Relaxed structures: NiAl

Hydrostatic pressure was applied to NiAl. The atoms and the lattice relaxed at each pressure.

NiAl (Pm-3m), relaxed in BLYP (SIESTA):
{"group": "Pm-3m", "cell": {"a": 2.933}, "sites": [["Al", "1b", 0.5, 0.5, 0.5], ["Ni", "1a", 0, 0, 0]]}

NiAl (Pm-3m), at 1.5 GPa, relaxed in r2SCAN (our DFT code):
{"group": "Pm-3m", "cell": {"a": 2.855}, "sites": [["Al", "1b", 0.5, 0.5, 0.5], ["Ni", "1a", 0, 0, 0]]}

NiAl (Pm-3m), at 1.5 GPa, relaxed in PBEsol (VASP):
{"group": "Pm-3m", "cell": {"a": 2.854}, "sites": [["Al", "1b", 0.5, 0.5, 0.5], ["Ni", "1a", 0, 0, 0]]}

NiAl (Pm-3m), at 1.5 GPa, relaxed in LDA (GPAW):
{"group": "Pm-3m", "cell": {"a": 2.827}, "sites": [["Al", "1b", 0.5, 0.5, 0.5], ["Ni", "1a", 0, 0, 0]]}

NiAl (Pm-3m), at 1.5 GPa, relaxed in r2SCAN+rVV10 (VASP):
{"group": "Pm-3m", "cell": {"a": 2.848}, "sites": [["Al", "1b", 0.5, 0.5, 0.5], ["Ni", "1a", 0, 0, 0]]}

NiAl (Pm-3m), at 1.5 GPa, relaxed in BLYP (SIESTA):
{"group": "Pm-3m", "cell": {"a": 2.924}, "sites": [["Al", "1b", 0.5, 0.5, 0.5], ["Ni", "1a", 0, 0, 0]]}

NiAl (Pm-3m), at 3 GPa, relaxed in r2SCAN (our DFT code):
{"group": "Pm-3m", "cell": {"a": 2.847}, "sites": [["Al", "1b", 0.5, 0.5, 0.5], ["Ni", "1a", 0, 0, 0]]}

NiAl (Pm-3m), at 3 GPa, relaxed in PBEsol (VASP):
{"group": "Pm-3m", "cell": {"a": 2.846}, "sites": [["Al", "1b", 0.5, 0.5, 0.5], ["Ni", "1a", 0, 0, 0]]}

NiAl (Pm-3m), at 3 GPa, relaxed in LDA (GPAW):
{"group": "Pm-3m", "cell": {"a": 2.819}, "sites": [["Al", "1b", 0.5, 0.5, 0.5], ["Ni", "1a", 0, 0, 0]]}

NiAl (Pm-3m), at 3 GPa, relaxed in r2SCAN+rVV10 (VASP):
{"group": "Pm-3m", "cell": {"a": 2.841}, "sites": [["Al", "1b", 0.5, 0.5, 0.5], ["Ni", "1a", 0, 0, 0]]}

NiAl (Pm-3m), at 3 GPa, relaxed in BLYP (SIESTA):
{"group": "Pm-3m", "cell": {"a": 2.915}, "sites": [["Al", "1b", 0.5, 0.5, 0.5], ["Ni", "1a", 0, 0, 0]]}

NiAl (Pm-3m), at 4.5 GPa, relaxed in r2SCAN (our DFT code):
{"group": "Pm-3m", "cell": {"a": 2.84}, "sites": [["Al", "1b", 0.5, 0.5, 0.5], ["Ni", "1a", 0, 0, 0]]}

NiAl (Pm-3m), at 4.5 GPa, relaxed in PBEsol (VASP):
{"group": "Pm-3m", "cell": {"a": 2.839}, "sites": [["Al", "1b", 0.5, 0.5, 0.5], ["Ni", "1a", 0, 0, 0]]}

NiAl (Pm-3m), at 4.5 GPa, relaxed in LDA (GPAW):
{"group": "Pm-3m", "cell": {"a": 2.812}, "sites": [["Al", "1b", 0.5, 0.5, 0.5], ["Ni", "1a", 0, 0, 0]]}

NiAl (Pm-3m), at 4.5 GPa, relaxed in r2SCAN+rVV10 (VASP):
{"group": "Pm-3m", "cell": {"a": 2.833}, "sites": [["Al", "1b", 0.5, 0.5, 0.5], ["Ni", "1a", 0, 0, 0]]}

NiAl (Pm-3m), at 4.5 GPa, relaxed in BLYP (SIESTA):
{"group": "Pm-3m", "cell": {"a": 2.903}, "sites": [["Al", "1b", 0.5, 0.5, 0.5], ["Ni", "1a", 0, 0, 0]]}
